Relaxed structures: SrCa2Pd2

Films of SrCa2Pd2 with (100) faces were cut to different thicknesses. Each has the bulk's composition, and bare surfaces. Indices refer to the conventional cell of the ordered crystal (P4/mbm). The in-plane lattice was held at the bulk's, and all atoms relaxed.

SrCa2Pd2 (P4/mbm), relaxed in PBEsol:
{"group": "P4/mbm", "cell": {"a": 7.948, "c": 4.067}, "sites": [["Ca", "4h", 0.1558, 0.6558, 0.5], ["Pd", "4g", 0.1265, 0.3735, 0], ["Sr", "2a", 0, 0, 0]]}

SrCa2Pd2 (P4/mbm), relaxed in r2SCAN+SOC:
{"group": "P4/mbm", "cell": {"a": 8.011, "c": 4.167}, "sites": [["Ca", "4h", 0.1556, 0.6556, 0.5], ["Pd", "4g", 0.1253, 0.3747, 0], ["Sr", "2a", 0, 0, 0]]}

The (100) surface of SrCa2Pd2 (P4/mbm), 3.9 Å film, relaxed in r2SCAN:
5
Lattice="8.0126 0 0 0 4.1656 0 0 0 15.47" pbc="T T F"
Ca 4.006 2.083 6.055
Sr 0 0 7.735
Pd 2.726 0 7.735
Pd 5.287 0 7.735
Ca 4.006 2.083 9.415

The (100) surface of SrCa2Pd2 (P4/mbm), 3.9 Å film, relaxed in PBEsol:
5
Lattice="7.9487 0 0 0 4.0676 0 0 0 15.47" pbc="T T F"
Ca 3.975 2.034 6.059
Sr 0 0 7.735
Pd 2.697 0 7.735
Pd 5.252 0 7.735
Ca 3.974 2.034 9.411

The (100) surface of SrCa2Pd2 (P4/mbm), 3.9 Å film, relaxed in r2SCAN+SOC:
5
Lattice="8.012 0 0 0 4.1657 0 0 0 15.47" pbc="T T F"
Ca 4.006 2.083 6.055
Sr 0 0 7.735
Pd 2.726 0 7.735
Pd 5.286 0 7.735
Ca 4.006 2.083 9.415

The (100) surface of SrCa2Pd2 (P4/mbm), 7.9 Å film, relaxed in r2SCAN:
10
Lattice="8.0126 0 0 0 4.1656 0 0 0 19.4163" pbc="T T F"
Sr 0.004 0 6.317
Ca 4.011 2.083 6.833
Pd 2.463 0 8.389
Pd 5.549 0 8.394
Ca 8.004 2.083 9.318
Ca 3.997 2.083 10.099
Pd 1.542 0 11.022
Pd 6.47 0 11.027
Ca 0.005 2.083 12.584
Sr 4.011 0 13.1

The (100) surface of SrCa2Pd2 (P4/mbm), 7.9 Å film, relaxed in PBEsol:
10
Lattice="7.9487 0 0 0 4.0676 0 0 0 19.4163" pbc="T T F"
Sr 0 0 6.364
Ca 3.975 2.034 6.846
Pd 2.425 0 8.392
Pd 5.524 0 8.393
Ca 7.947 2.034 9.33
Ca 3.973 2.034 10.086
Pd 1.549 0 11.024
Pd 6.399 0 11.025
Ca 0.001 2.034 12.571
Sr 3.975 0 13.052

The (100) surface of SrCa2Pd2 (P4/mbm), 7.9 Å film, relaxed in r2SCAN+SOC:
10
Lattice="8.012 0 0 0 4.1657 0 0 0 19.4163" pbc="T T F"
Sr 0.003 0 6.318
Ca 4.01 2.083 6.833
Pd 2.465 0 8.392
Pd 5.547 0 8.395
Ca 8.005 2.083 9.317
Ca 3.999 2.083 10.099
Pd 1.541 0 11.021
Pd 6.471 0 11.025
Ca 0.004 2.083 12.584
Sr 4.009 0 13.099

The (100) surface of SrCa2Pd2 (P4/mbm), 11.8 Å film, relaxed in r2SCAN:
15
Lattice="8.0126 0 0 0 4.1656 0 0 0 23.3627" pbc="T T F"
Ca 4.618 2.083 6.5
Sr 7.951 0 7.223
Pd 2.874 0 7.281
Pd 5.169 0 8.686
Ca 2.545 2.083 9.216
Ca 6.766 2.083 10.291
Pd 0.92 0 10.649
Sr 4.006 0 11.681
Pd 7.092 0 12.714
Ca 1.247 2.083 13.072
Ca 5.468 2.083 14.146
Pd 2.844 0 14.677
Sr 0.061 0 16.14
Pd 5.139 0 16.082
Ca 3.394 2.083 16.863

The (100) surface of SrCa2Pd2 (P4/mbm), 11.8 Å film, relaxed in PBEsol:
15
Lattice="7.9487 0 0 0 4.0676 0 0 0 23.3627" pbc="T T F"
Ca 4.614 2.034 6.513
Pd 2.829 0 7.228
Sr 7.875 0 7.325
Pd 5.084 0 8.707
Ca 2.556 2.034 9.201
Ca 6.713 2.034 10.324
Pd 0.934 0 10.66
Sr 3.974 0 11.681
Pd 7.015 0 12.703
Ca 1.236 2.034 13.039
Ca 5.393 2.034 14.161
Pd 2.865 0 14.656
Sr 0.074 0 16.038
Pd 5.12 0 16.135
Ca 3.334 2.034 16.85

The (100) surface of SrCa2Pd2 (P4/mbm), 11.8 Å film, relaxed in r2SCAN+SOC:
15
Lattice="8.012 0 0 0 4.1657 0 0 0 23.3627" pbc="T T F"
Ca 4.617 2.083 6.499
Sr 7.951 0 7.223
Pd 2.874 0 7.283
Pd 5.168 0 8.685
Ca 2.544 2.083 9.217
Ca 6.765 2.083 10.291
Pd 0.919 0 10.65
Sr 4.006 0 11.681
Pd 7.093 0 12.713
Ca 1.247 2.083 13.072
Ca 5.468 2.083 14.146
Pd 2.844 0 14.677
Sr 0.061 0 16.139
Pd 5.138 0 16.08
Ca 3.395 2.083 16.863

The (100) surface of SrCa2Pd2 (P4/mbm), 15.8 Å film, relaxed in r2SCAN:
20
Lattice="8.0126 0 0 0 4.1656 0 0 0 27.309" pbc="T T F"
Ca 4.717 2.083 6.457
Sr 0.041 0 7.185
Pd 2.978 0 7.24
Pd 5.261 0 8.659
Ca 2.666 2.083 9.181
Ca 6.838 2.083 10.243
Pd 1.005 0 10.59
Sr 4.141 0 11.697
Pd 7.097 0 12.635
Ca 1.312 2.083 12.873
Ca 5.318 2.083 14.437
Pd 3.091 0 14.674
Sr 0.134 0 15.612
Pd 5.011 0 16.719
Ca 2.832 2.083 17.066
Ca 6.672 2.083 18.128
Pd 1.255 0 18.65
Sr 4.048 0 20.124
Pd 6.985 0 20.069
Ca 0.711 2.083 20.852

The (100) surface of SrCa2Pd2 (P4/mbm), 15.8 Å film, relaxed in PBEsol:
20
Lattice="7.9487 0 0 0 4.0676 0 0 0 27.309" pbc="T T F"
Ca 4.713 2.034 6.497
Pd 2.934 0 7.218
Sr 0.031 0 7.303
Pd 5.182 0 8.699
Ca 2.672 2.034 9.194
Ca 6.785 2.034 10.292
Pd 1.01 0 10.616
Sr 4.107 0 11.717
Pd 7.027 0 12.654
Ca 1.308 2.034 12.874
Ca 5.283 2.034 14.435
Pd 3.052 0 14.655
Sr 0.132 0 15.592
Pd 4.985 0 16.693
Ca 2.811 2.034 17.017
Ca 6.646 2.034 18.115
Pd 1.208 0 18.61
Sr 4.005 0 20.006
Pd 6.908 0 20.091
Ca 0.739 2.034 20.812

The (100) surface of SrCa2Pd2 (P4/mbm), 15.8 Å film, relaxed in r2SCAN+SOC:
20
Lattice="8.012 0 0 0 4.1657 0 0 0 27.309" pbc="T T F"
Ca 4.716 2.083 6.457
Sr 0.041 0 7.186
Pd 2.979 0 7.243
Pd 5.26 0 8.659
Ca 2.664 2.083 9.182
Ca 6.838 2.083 10.244
Pd 1.004 0 10.591
Sr 4.141 0 11.697
Pd 7.099 0 12.633
Ca 1.313 2.083 12.874
Ca 5.319 2.083 14.435
Pd 3.093 0 14.676
Sr 0.135 0 15.612
Pd 5.01 0 16.718
Ca 2.832 2.083 17.066
Ca 6.67 2.083 18.127
Pd 1.254 0 18.65
Sr 4.047 0 20.123
Pd 6.985 0 20.066
Ca 0.71 2.083 20.852
